Monoclinic Mg2Al2MnS6 from first principles

Mg2Al2MnS6 was built from Mg2Sc2MnS6 (C2/m) by replacing Sc by Al.

We optimised the atoms and lattice with plane-wave r2SCAN in VASP, keeping the symmetry. We then ran the hybrid HSE06 (VASP) on the result. For comparison we relaxed it with PBEsol (VASP).

Computing times, on virtual CPUs of a shared Intel Xeon server
Method | k-points | One run
r2SCAN (VASP) | 5×5×4 | not given
PBEsol (VASP) | 5×5×4 | not given
TASK (VASP) | 5×5×4 | not given
HSE06 (VASP) | 3×3×3 | not given
PBEsol+DMFT (w2dynamics) | 6×6×6 | 11 min on 8 CPUs
One run is the wall time to compute the 11-atom cell from scratch, at fixed geometry with those k-points, plus any analysis of its bands, orbitals and charges, which differs between methods. DMFT's k-points and times are for primitive cells, which can have fewer atoms, and one run covers its bands and all the iterations of its loop.

The formation energy's elemental references include antiferromagnetic fcc Mn and the S8 molecule. The spins were started parallel, and another order may lie lower.

The crystal is monoclinic (C2/m). Its primitive cell in POSCAR format:
Mg2Al2MnS6
1.0
3.0658 -5.4038 -0.0161
3.0658 5.4038 -0.0161
-2.0341 0 5.9421
Mg S Al Mn
2 6 2 1
Direct
0.8379 0.1621 0
0.1621 0.8379 0
0.2686 0.2686 0.2723
0.7314 0.7314 0.7277
0.0664 0.4253 0.7327
0.9336 0.5747 0.2673
0.5747 0.9336 0.2673
0.4253 0.0664 0.7327
0.6684 0.3316 0.5
0.3316 0.6684 0.5
0 0 0.5

Band gap (eV): r2SCAN gives 1.52, HSE06 gives 2.34, PBEsol gives 0.54
Formation energy (eV/atom): r2SCAN gives −1.342, PBEsol gives −1.104
Spin moment per atom (μB): r2SCAN gives 0.45, HSE06 gives 0.45, PBEsol gives 0.45
Volume per atom (Å³): r2SCAN gives 17.87, PBEsol gives 17.55
Harmonic-mean electron mass (m_e): r2SCAN gives 0.594, PBEsol gives 0.667

In r2SCAN the valence edge is mainly S p and Mn d; the conduction edge is mainly Mn d and Al s. r2SCAN-L in the program VASP has no result, as it failed a test of convergence. Dynamical mean-field theory (PBEsol+DMFT in w2dynamics; U = 6 eV and J = 0.76 eV on Mn d; a static U of 3 eV on S p) describes the paramagnet at 600 K. Such results depend on U and J, and a gap is typically 0.6 eV off. The paramagnet is an insulator, whose states are 34% Mn d just below the gap and 1% just above. It has a gap of about 1.9 eV and unscreened d moments of up to 4.8 μB.

At 0 K, the machine-learned potential MACE-MPA-0 finds no imaginary vibration at the zone centre.